Relaxed structures: Ga5AlP2Sb4

One point defect at a time was put into Ga5AlP2Sb4: Ga vacancy (site 3 of 3); P-on-Sb antisite (next to 4 Ga). The perfect cell has 24 atoms. Its lattice was held, and the atoms relaxed.

A neutral Ga vacancy (site 3 of 3) in Ga5AlP2Sb4 (P1), 24-atom cell, relaxed in r2SCAN (VASP):
23
Lattice="-0.0007 5.9213 5.9035 -0.0007 -5.9213 5.9035 8.8189 -2.9607 -0.0011" pbc="T T T"
Sb 7.376 -3.444 1.473
Sb 4.565 -0.319 1.596
Ga 2.839 -2.015 2.784
Ga 8.775 -1.774 2.998
Ga 5.988 -5.018 3.114
Sb 4.556 2.312 4.151
P 7.423 -6.428 4.434
Sb 4.362 -3.421 4.444
P 7.414 -0.446 4.403
Sb 1.409 -0.5 4.468
Ga 6.049 -1.836 5.712
Al 8.802 0.742 5.896
Al 8.724 -5.133 5.985
Ga 2.888 1.119 5.967
Ga 2.826 -4.842 6.08
Sb 4.473 -0.474 7.348
P 1.365 -3.455 7.398
P 1.428 2.457 7.367
Sb 7.154 -3.512 7.499
Ga 2.861 -2.085 8.691
Ga 8.798 -1.849 8.845
Sb 1.466 -0.522 10.345
Ga 5.926 -1.895 11.635

A neutral Ga vacancy (site 3 of 3) in Ga5AlP2Sb4 (P1), 24-atom cell, relaxed in PBEsol (VASP):
23
Lattice="-0.0002 5.9018 5.8886 -0.0004 -5.9019 5.8887 8.7838 -2.9508 -0.0006" pbc="T T T"
Sb 7.339 -3.426 1.464
Sb 4.607 -0.273 1.662
Ga 2.828 -1.991 2.762
Ga 8.729 -1.747 2.997
Ga 5.969 -4.998 3.113
Sb 4.592 2.233 4.084
P 7.322 -0.392 4.337
P 7.388 -6.417 4.421
Sb 4.331 -3.404 4.445
Sb 1.396 -0.49 4.451
Ga 6.07 -1.84 5.703
Al 8.751 0.735 5.863
Ga 2.883 1.128 5.941
Al 8.677 -5.107 5.977
Ga 2.83 -4.846 6.1
Sb 4.455 -0.481 7.319
P 1.421 2.449 7.339
P 1.36 -3.445 7.381
Sb 7.089 -3.529 7.524
Ga 2.86 -2.1 8.686
Ga 8.767 -1.85 8.814
Sb 1.475 -0.517 10.323
Ga 5.868 -1.891 11.601

A neutral Ga vacancy (site 3 of 3) in Ga5AlP2Sb4 (P1), 24-atom cell, relaxed in SOGGA11 (VASP):
23
Lattice="-0.0025 5.9234 5.9145 -0.0025 -5.9234 5.9145 8.7964 -2.9617 -0.0037" pbc="T T T"
Sb 7.334 -3.448 1.489
Sb 4.726 -0.246 1.781
Ga 2.767 -1.978 2.712
Ga 8.693 -1.694 3.023
Ga 5.975 -5.028 3.198
Sb 4.768 2.109 4.005
P 7.209 -0.262 4.252
P 7.434 -6.464 4.47
Sb 4.278 -3.399 4.475
Sb 1.376 -0.463 4.477
Ga 6.105 -1.825 5.68
Al 8.7 0.734 5.835
Al 8.696 -5.131 6.019
Ga 2.914 1.182 5.953
Ga 2.843 -4.906 6.21
P 1.365 2.462 7.313
P 1.352 -3.457 7.424
Sb 4.49 -0.475 7.351
Sb 7.048 -3.576 7.57
Ga 2.909 -2.168 8.744
Ga 8.784 -1.877 8.839
Sb 1.512 -0.54 10.376
Ga 5.85 -1.905 11.65

A neutral P-on-Sb antisite (next to 4 Ga) in Ga5AlP2Sb4 (P1), 24-atom cell, relaxed in r2SCAN (VASP):
24
Lattice="-0.0007 5.9213 5.9035 -0.0007 -5.9213 5.9035 8.8189 -2.9607 -0.0011" pbc="T T T"
Sb 7.324 -3.431 1.478
P 4.447 -0.489 1.474
Ga 2.939 -1.955 2.711
Ga 0.004 1.139 2.947
Ga 5.867 0.823 2.989
Ga 5.992 -5.031 3.132
Sb 4.361 -3.45 4.427
Sb 1.489 -0.488 4.413
P 7.394 -0.486 4.359
Sb 4.345 2.473 4.432
P 7.393 -6.419 4.489
Ga 6.005 -1.876 5.726
Ga 5.854 -7.714 5.865
Al 0.05 -2.191 5.898
Al 8.772 0.821 5.865
Ga 2.958 -4.952 6.135
Ga 2.815 1.107 6.085
P 1.435 -3.518 7.372
Sb 7.383 -3.471 7.372
Sb 4.471 -0.489 7.375
P 1.371 2.524 7.389
Ga 2.835 -2.082 8.677
Ga 8.814 -1.797 8.908
Sb 1.493 -0.499 10.346

A neutral P-on-Sb antisite (next to 4 Ga) in Ga5AlP2Sb4 (P1), 24-atom cell, relaxed in PBEsol (VASP):
24
Lattice="-0.0002 5.9018 5.8886 -0.0004 -5.9019 5.8887 8.7838 -2.9508 -0.0006" pbc="T T T"
Sb 7.288 -3.418 1.477
P 4.434 -0.488 1.471
Ga 2.927 -1.948 2.696
Ga 0.005 1.135 2.94
Ga 5.839 0.82 2.982
Ga 5.968 -5.013 3.133
P 7.363 -0.485 4.34
Sb 4.332 -3.438 4.418
Sb 1.492 -0.483 4.402
Sb 4.323 2.465 4.424
P 7.362 -6.401 4.479
Ga 5.984 -1.871 5.702
Ga 5.829 -7.685 5.847
Al 8.735 0.82 5.847
Al 0.054 -2.185 5.883
Ga 2.948 -4.939 6.127
Ga 2.803 1.104 6.081
P 1.432 -3.514 7.356
Sb 7.352 -3.456 7.356
Sb 4.464 -0.487 7.356
P 1.362 2.517 7.377
Ga 2.828 -2.077 8.645
Ga 8.78 -1.788 8.89
Sb 1.497 -0.497 10.315

A neutral P-on-Sb antisite (next to 4 Ga) in Ga5AlP2Sb4 (P1), 24-atom cell, relaxed in SOGGA11 (VASP):
24
Lattice="-0.0025 5.9234 5.9145 -0.0025 -5.9234 5.9145 8.7964 -2.9617 -0.0037" pbc="T T T"
Sb 7.27 -3.429 1.475
P 4.458 -0.475 1.495
Ga 2.929 -1.964 2.653
Ga 0.002 1.147 2.944
Ga 5.846 0.824 3.033
Ga 5.996 -5.046 3.184
Sb 4.307 -3.451 4.429
Sb 1.508 -0.493 4.408
P 7.399 -0.472 4.352
P 7.396 -6.436 4.522
Sb 4.297 2.479 4.46
Ga 6.012 -1.877 5.689
Ga 5.817 -7.68 5.865
Al 0.058 -2.192 5.902
Al 8.734 0.833 5.863
Ga 2.768 1.107 6.145
Ga 2.955 -4.958 6.187
P 1.405 -3.535 7.36
Sb 7.358 -3.473 7.39
Sb 4.501 -0.484 7.378
P 1.31 2.541 7.41
Ga 2.837 -2.112 8.624
Ga 0.005 1.162 8.951
Sb 1.537 -0.521 10.357
